Relaxed structures: Tl6SI4

In Tl6SI4, one Tl atom in 24 (site 1 of 2) was replaced by Cd or In. All runs used one cell of 44 atoms, in which the atoms and the lattice relaxed.

Tl6SI4 (P4/mnc), relaxed in HSE06 (our DFT code):
{"group": "P4/mnc", "cell": {"a": 9.475, "c": 9.903}, "sites": [["I", "8g", 0.1713, 0.6713, 0.25], ["S", "2a", 0, 0, 0], ["Tl", "4e", 0, 0, 0.2925], ["Tl", "8h", 0.094, 0.3018, 0]]}

Tl6SI4 (P4/mnc), relaxed in N12-SX (VASP):
{"group": "P4/mnc", "cell": {"a": 9.526, "c": 9.921}, "sites": [["I", "8g", 0.1698, 0.6698, 0.25], ["S", "2a", 0, 0, 0], ["Tl", "4e", 0, 0, 0.2919], ["Tl", "8h", 0.0964, 0.3008, 0]]}

Cd substituting for Tl (site 1 of 2) in Tl6SI4 (P4/mnc), 1 in 24, spin-polarized, relaxed in HSE06 (our DFT code):
{"group": "I4", "cell": {"a": 13.367, "c": 19.779}, "sites": [["Cd", "2a", 0, 0, 0.1347], ["I", "8c", 0.0736, 0.244, 0.1285], ["I", "8c", 0.0754, 0.2492, 0.8766], ["I", "8c", 0.0788, 0.2495, 0.3741], ["I", "8c", 0.0793, 0.2503, 0.6242], ["S", "2a", 0, 0, 0.0031], ["S", "2a", 0, 0, 0.4983], ["S", "4b", 0, 0.5, 0.2502], ["Tl", "2a", 0, 0, 0.3459], ["Tl", "2a", 0, 0, 0.6445], ["Tl", "2a", 0, 0, 0.8541], ["Tl", "4b", 0, 0.5, 0.1045], ["Tl", "4b", 0, 0.5, 0.3965], ["Tl", "8c", 0.1025, 0.8029, 0.4985], ["Tl", "8c", 0.1042, 0.6971, 0.7494], ["Tl", "8c", 0.1061, 0.6994, 0.2508], ["Tl", "8c", 0.1071, 0.8013, 0.002]]}

Cd substituting for Tl (site 1 of 2) in Tl6SI4 (P4/mnc), 1 in 24, spin-polarized, relaxed in PBEsol (our DFT code):
{"group": "I4", "cell": {"a": 12.743, "c": 19.112}, "sites": [["Cd", "2a", 0, 0, 0.1371], ["I", "8c", 0.0782, 0.2419, 0.1294], ["I", "8c", 0.0823, 0.2492, 0.8762], ["I", "8c", 0.087, 0.2491, 0.3746], ["I", "8c", 0.0884, 0.2499, 0.6247], ["S", "2a", 0, 0, 0.497], ["S", "2a", 0, 0, 0.9998], ["S", "4b", 0, 0.5, 0.2509], ["Tl", "2a", 0, 0, 0.3399], ["Tl", "2a", 0, 0, 0.6477], ["Tl", "2a", 0, 0, 0.8478], ["Tl", "4b", 0, 0.5, 0.1017], ["Tl", "4b", 0, 0.5, 0.4009], ["Tl", "8c", 0.1004, 0.7922, 0.4991], ["Tl", "8c", 0.1031, 0.7068, 0.749], ["Tl", "8c", 0.1059, 0.7096, 0.2521], ["Tl", "8c", 0.1067, 0.7922, 0.0009]]}

Cd substituting for Tl (site 1 of 2) in Tl6SI4 (P4/mnc), 1 in 24, spin-polarized, relaxed in r2SCAN (our DFT code):
{"group": "I4", "cell": {"a": 13.149, "c": 19.58}, "sites": [["Cd", "2a", 0, 0, 0.1354], ["I", "8c", 0.0797, 0.2435, 0.1284], ["I", "8c", 0.0819, 0.2491, 0.8763], ["I", "8c", 0.085, 0.2494, 0.3744], ["I", "8c", 0.0857, 0.2502, 0.6246], ["S", "2a", 0, 0, 0.0025], ["S", "2a", 0, 0, 0.4987], ["S", "4b", 0, 0.5, 0.2503], ["Tl", "2a", 0, 0, 0.344], ["Tl", "2a", 0, 0, 0.6462], ["Tl", "2a", 0, 0, 0.8521], ["Tl", "4b", 0, 0.5, 0.1033], ["Tl", "4b", 0, 0.5, 0.3979], ["Tl", "8c", 0.1001, 0.7966, 0.499], ["Tl", "8c", 0.102, 0.7033, 0.7493], ["Tl", "8c", 0.1041, 0.706, 0.2511], ["Tl", "8c", 0.1048, 0.7947, 0.0014]]}

Cd substituting for Tl (site 1 of 2) in Tl6SI4 (P4/mnc), 1 in 24, spin-polarized, relaxed in N12-SX (VASP):
{"group": "I4", "cell": {"a": 13.406, "c": 19.782}, "sites": [["Cd", "2a", 0, 0, 0.1347], ["I", "8c", 0.0771, 0.2425, 0.1296], ["I", "8c", 0.0794, 0.2492, 0.8769], ["I", "8c", 0.0822, 0.2491, 0.374], ["I", "8c", 0.083, 0.2503, 0.6242], ["S", "2a", 0, 0, 0.0027], ["S", "2a", 0, 0, 0.4973], ["S", "4b", 0, 0.5, 0.2501], ["Tl", "2a", 0, 0, 0.3437], ["Tl", "2a", 0, 0, 0.6433], ["Tl", "2a", 0, 0, 0.8541], ["Tl", "4b", 0, 0.5, 0.1051], ["Tl", "4b", 0, 0.5, 0.396], ["Tl", "8c", 0.0999, 0.801, 0.4981], ["Tl", "8c", 0.1013, 0.6993, 0.7494], ["Tl", "8c", 0.1041, 0.7993, 0.0024], ["Tl", "8c", 0.1042, 0.702, 0.2509]]}

In substituting for Tl (site 1 of 2) in Tl6SI4 (P4/mnc), 1 in 24, relaxed in HSE06 (our DFT code):
{"group": "I4", "cell": {"a": 13.405, "c": 19.765}, "sites": [["I", "8c", 0.077, 0.2495, 0.8756], ["I", "8c", 0.077, 0.2498, 0.1249], ["I", "8c", 0.0783, 0.2499, 0.3746], ["I", "8c", 0.0787, 0.2502, 0.6247], ["In", "2a", 0, 0, 0.1435], ["S", "2a", 0, 0, 0.0046], ["S", "2a", 0, 0, 0.5002], ["S", "4b", 0, 0.5, 0.2499], ["Tl", "2a", 0, 0, 0.3507], ["Tl", "2a", 0, 0, 0.6461], ["Tl", "2a", 0, 0, 0.8556], ["Tl", "4b", 0, 0.5, 0.1034], ["Tl", "4b", 0, 0.5, 0.3963], ["Tl", "8c", 0.1033, 0.8029, 0.4996], ["Tl", "8c", 0.1039, 0.6973, 0.7496], ["Tl", "8c", 0.1041, 0.6982, 0.25], ["Tl", "8c", 0.1057, 0.8013, 0.001]]}

In substituting for Tl (site 1 of 2) in Tl6SI4 (P4/mnc), 1 in 24, relaxed in PBEsol (our DFT code):
{"group": "I4", "cell": {"a": 12.799, "c": 19.09}, "sites": [["I", "8c", 0.0848, 0.2491, 0.1252], ["I", "8c", 0.0851, 0.2497, 0.8754], ["I", "8c", 0.0862, 0.2498, 0.3747], ["I", "8c", 0.0865, 0.2502, 0.6249], ["In", "2a", 0, 0, 0.147], ["S", "2a", 0, 0, 0.0038], ["S", "2a", 0, 0, 0.5005], ["S", "4b", 0, 0.5, 0.2499], ["Tl", "2a", 0, 0, 0.3468], ["Tl", "2a", 0, 0, 0.6501], ["Tl", "2a", 0, 0, 0.8512], ["Tl", "4b", 0, 0.5, 0.0998], ["Tl", "4b", 0, 0.5, 0.4001], ["Tl", "8c", 0.1016, 0.7929, 0.4998], ["Tl", "8c", 0.1023, 0.7072, 0.7497], ["Tl", "8c", 0.1027, 0.7085, 0.2501], ["Tl", "8c", 0.1039, 0.7913, 0.0005]]}

In substituting for Tl (site 1 of 2) in Tl6SI4 (P4/mnc), 1 in 24, relaxed in r2SCAN (our DFT code):
{"group": "I4", "cell": {"a": 13.192, "c": 19.561}, "sites": [["I", "8c", 0.0832, 0.2498, 0.1247], ["I", "8c", 0.0832, 0.2495, 0.8755], ["I", "8c", 0.0845, 0.2498, 0.3748], ["I", "8c", 0.0848, 0.2502, 0.6249], ["In", "2a", 0, 0, 0.144], ["S", "2a", 0, 0, 0.0047], ["S", "2a", 0, 0, 0.5008], ["S", "4b", 0, 0.5, 0.2499], ["Tl", "2a", 0, 0, 0.3496], ["Tl", "2a", 0, 0, 0.6479], ["Tl", "2a", 0, 0, 0.8541], ["Tl", "4b", 0, 0.5, 0.102], ["Tl", "4b", 0, 0.5, 0.3976], ["Tl", "8c", 0.1009, 0.7967, 0.4999], ["Tl", "8c", 0.1017, 0.7034, 0.7496], ["Tl", "8c", 0.1018, 0.7047, 0.25], ["Tl", "8c", 0.1036, 0.7947, 0.0006]]}

In substituting for Tl (site 1 of 2) in Tl6SI4 (P4/mnc), 1 in 24, relaxed in N12-SX (VASP):
{"group": "I4", "cell": {"a": 13.463, "c": 19.81}, "sites": [["I", "8c", 0.0801, 0.2501, 0.1246], ["I", "8c", 0.0801, 0.2494, 0.8755], ["I", "8c", 0.0812, 0.2498, 0.3747], ["I", "8c", 0.0816, 0.2502, 0.6248], ["In", "2a", 0, 0, 0.1425], ["S", "2a", 0, 0, 0.0045], ["S", "2a", 0, 0, 0.5004], ["S", "4b", 0, 0.5, 0.2498], ["Tl", "2a", 0, 0, 0.3516], ["Tl", "2a", 0, 0, 0.6458], ["Tl", "2a", 0, 0, 0.8559], ["Tl", "4b", 0, 0.5, 0.1038], ["Tl", "4b", 0, 0.5, 0.3957], ["Tl", "8c", 0.1009, 0.8012, 0.4998], ["Tl", "8c", 0.1016, 0.6989, 0.7497], ["Tl", "8c", 0.1018, 0.6999, 0.25], ["Tl", "8c", 0.1033, 0.7995, 0.001]]}
